Relaxed structures: V3Ta5

In V3Ta5, every V atom was replaced by Ti, Mn or Nb. Each began in the structure of V3Ta5, and the atoms and the lattice relaxed within its symmetry.

Ti3Ta5 (P4/mmm), unstable to distortion according to a learned potential, relaxed in r2SCAN (VASP):
{"group": "P4/mmm", "cell": {"a": 3.317, "c": 12.873}, "sites": [["Ta", "1b", 0, 0, 0.5], ["Ta", "2g", 0, 0, 0.2482], ["Ta", "2h", 0.5, 0.5, 0.128], ["Ti", "1a", 0, 0, 0], ["Ti", "2h", 0.5, 0.5, 0.3756]]}

Ti3Ta5 (P4/mmm), unstable to distortion according to a learned potential, relaxed in PBEsol (VASP):
{"group": "P4/mmm", "cell": {"a": 3.276, "c": 12.786}, "sites": [["Ta", "1b", 0, 0, 0.5], ["Ta", "2g", 0, 0, 0.2494], ["Ta", "2h", 0.5, 0.5, 0.127], ["Ti", "1a", 0, 0, 0], ["Ti", "2h", 0.5, 0.5, 0.376]]}

Mn3Ta5 (P4/mmm), relaxed in PBEsol (VASP):
{"group": "P4/mmm", "cell": {"a": 3.061, "c": 12.692}, "sites": [["Mn", "1a", 0, 0, 0], ["Mn", "2h", 0.5, 0.5, 0.3812], ["Ta", "1b", 0, 0, 0.5], ["Ta", "2g", 0, 0, 0.2632], ["Ta", "2h", 0.5, 0.5, 0.1183]]}

Nb3Ta5 (P4/mmm), relaxed in PBEsol (VASP):
{"group": "P4/mmm", "cell": {"a": 3.277, "c": 13.108}, "sites": [["Nb", "1a", 0, 0, 0], ["Nb", "2h", 0.5, 0.5, 0.3749], ["Ta", "1b", 0, 0, 0.5], ["Ta", "2g", 0, 0, 0.2509], ["Ta", "2h", 0.5, 0.5, 0.1242]]}

Nb3Ta5 (P4/mmm), held on the lattice of V3Ta5, relaxed in r2SCAN (VASP):
{"group": "P4/mmm", "cell": {"a": 3.187, "c": 12.882}, "sites": [["Nb", "1a", 0, 0, 0], ["Nb", "2h", 0.5, 0.5, 0.375], ["Ta", "1b", 0, 0, 0.5], ["Ta", "2g", 0, 0, 0.2512], ["Ta", "2h", 0.5, 0.5, 0.124]]}

Nb3Ta5 (P4/mmm), held on the lattice of V3Ta5, relaxed in PBEsol (VASP):
{"group": "P4/mmm", "cell": {"a": 3.161, "c": 12.763}, "sites": [["Nb", "1a", 0, 0, 0], ["Nb", "2h", 0.5, 0.5, 0.375], ["Ta", "1b", 0, 0, 0.5], ["Ta", "2g", 0, 0, 0.2511], ["Ta", "2h", 0.5, 0.5, 0.1241]]}
